Relaxed structures: ZrC

The crystal structure of ZrC was changed from P63mc (form 1) to P63mc (form 2) or R3m. The composition was held, and the atoms and the lattice relaxed within each structure's symmetry.

ZrC (R3m), relaxed in PBEsol (Quantum ESPRESSO):
{"group": "R3m", "cell": {"a": 3.619, "c": 59.124}, "sites": [["C", "3a", 0, 0, 0.0365], ["C", "3a", 0, 0, 0.2277], ["C", "3a", 0, 0, 0.3212], ["C", "3a", 0, 0, 0.4644], ["C", "3a", 0, 0, 0.6068], ["C", "3a", 0, 0, 0.752], ["C", "3a", 0, 0, 0.8455], ["Zr", "3a", 0, 0, 0.1905], ["Zr", "3a", 0, 0, 0.2841], ["Zr", "3a", 0, 0, 0.4282], ["Zr", "3a", 0, 0, 0.5705], ["Zr", "3a", 0, 0, 0.7148], ["Zr", "3a", 0, 0, 0.8084], ["Zr", "3a", 0, 0, 0.9994]]}
